Relaxed structures: LaP

Hydrostatic pressure was applied to LaP. The atoms and the lattice relaxed at each pressure.

LaP (Fm-3m), relaxed in PBE+rVV10L (VASP):
{"group": "Fm-3m", "cell": {"a": 6.026}, "sites": [["La", "4a", 0, 0, 0], ["P", "4b", 0, 0, 0.5]]}

LaP (Fm-3m), relaxed in BLYP (SIESTA):
{"group": "Fm-3m", "cell": {"a": 6.171}, "sites": [["La", "4a", 0, 0, 0], ["P", "4b", 0, 0, 0.5]]}

LaP (Fm-3m), at 2 GPa, relaxed in PBE+rVV10L (VASP):
{"group": "Fm-3m", "cell": {"a": 5.975}, "sites": [["La", "4a", 0, 0, 0], ["P", "4b", 0, 0, 0.5]]}

LaP (Fm-3m), at 2 GPa, relaxed in r2SCAN (our DFT code):
{"group": "Fm-3m", "cell": {"a": 6.022}, "sites": [["La", "4a", 0, 0, 0], ["P", "4b", 0, 0, 0.5]]}

LaP (Fm-3m), at 2 GPa, relaxed in BLYP (SIESTA):
{"group": "Fm-3m", "cell": {"a": 6.11}, "sites": [["La", "4a", 0, 0, 0], ["P", "4b", 0, 0, 0.5]]}

LaP (Fm-3m), at 4 GPa, relaxed in PBE+rVV10L (VASP):
{"group": "Fm-3m", "cell": {"a": 5.928}, "sites": [["La", "4a", 0, 0, 0], ["P", "4b", 0, 0, 0.5]]}

LaP (Fm-3m), at 4 GPa, relaxed in r2SCAN (our DFT code):
{"group": "Fm-3m", "cell": {"a": 5.976}, "sites": [["La", "4a", 0, 0, 0], ["P", "4b", 0, 0, 0.5]]}

LaP (Fm-3m), at 4 GPa, relaxed in BLYP (SIESTA):
{"group": "Fm-3m", "cell": {"a": 6.059}, "sites": [["La", "4a", 0, 0, 0], ["P", "4b", 0, 0, 0.5]]}

LaP (Fm-3m), at 8 GPa, relaxed in PBE+rVV10L (VASP):
{"group": "Fm-3m", "cell": {"a": 5.848}, "sites": [["La", "4a", 0, 0, 0], ["P", "4b", 0, 0, 0.5]]}

LaP (Fm-3m), at 8 GPa, relaxed in r2SCAN (our DFT code):
{"group": "Fm-3m", "cell": {"a": 5.895}, "sites": [["La", "4a", 0, 0, 0], ["P", "4b", 0, 0, 0.5]]}

LaP (Fm-3m), at 8 GPa, relaxed in BLYP (SIESTA):
{"group": "Fm-3m", "cell": {"a": 5.966}, "sites": [["La", "4a", 0, 0, 0], ["P", "4b", 0, 0, 0.5]]}
